Relaxed structures: Nb3Si2

In Nb3Si2, a fraction x of the Nb atoms was replaced by Ta. Every composition used one cell of 10 atoms with 6 of these sites, and the atoms and the lattice relaxed.

Nb3Si2 (P4/mbm), relaxed in r2SCAN (VASP):
{"group": "P4/mbm", "cell": {"a": 6.724, "c": 3.506}, "sites": [["Nb", "2a", 0, 0, 0], ["Nb", "4h", 0.1716, 0.6716, 0.5], ["Si", "4g", 0.1273, 0.3727, 0]]}

Nb3Si2 (P4/mbm), relaxed in MS-B86bl (VASP):
{"group": "P4/mbm", "cell": {"a": 6.725, "c": 3.499}, "sites": [["Nb", "2a", 0, 0, 0], ["Nb", "4h", 0.1713, 0.6713, 0.5], ["Si", "4g", 0.1278, 0.3722, 0]]}

TaNb2Si2 (P4/mbm), relaxed in MS-B86bl (VASP):
{"group": "P4/mbm", "cell": {"a": 6.704, "c": 3.496}, "sites": [["Nb", "4h", 0.1716, 0.6716, 0.5], ["Si", "4g", 0.128, 0.372, 0], ["Ta", "2a", 0, 0, 0]]}

Ta2NbSi2 (P4/mbm), relaxed in MS-B86bl (VASP):
{"group": "P4/mbm", "cell": {"a": 6.701, "c": 3.492}, "sites": [["Nb", "2a", 0, 0, 0], ["Si", "4g", 0.1284, 0.3716, 0], ["Ta", "4h", 0.1696, 0.6696, 0.5]]}

Ta5NbSi4 (P4/m), relaxed in PBEsol (VASP):
{"group": "P4/m", "cell": {"a": 6.675, "c": 3.478}, "sites": [["Nb", "1a", 0, 0, 0], ["Si", "4j", 0.1277, 0.3706, 0], ["Ta", "1c", 0.5, 0.5, 0], ["Ta", "4k", 0.171, 0.6684, 0.5]]}

Ta5NbSi4 (P4/m), relaxed in MS-B86bl (VASP):
{"group": "P4/m", "cell": {"a": 6.692, "c": 3.49}, "sites": [["Nb", "1a", 0, 0, 0], ["Si", "4j", 0.128, 0.3709, 0], ["Ta", "1c", 0.5, 0.5, 0], ["Ta", "4k", 0.171, 0.6685, 0.5]]}

Ta3Si2 (P4/mbm), relaxed in PBEsol (VASP):
{"group": "P4/mbm", "cell": {"a": 6.671, "c": 3.477}, "sites": [["Si", "4g", 0.1286, 0.3714, 0], ["Ta", "2a", 0, 0, 0], ["Ta", "4h", 0.1698, 0.6698, 0.5]]}

Ta3Si2 (P4/mbm), relaxed in MS-B86bl (VASP):
{"group": "P4/mbm", "cell": {"a": 6.681, "c": 3.489}, "sites": [["Si", "4g", 0.1287, 0.3713, 0], ["Ta", "2a", 0, 0, 0], ["Ta", "4h", 0.1698, 0.6698, 0.5]]}
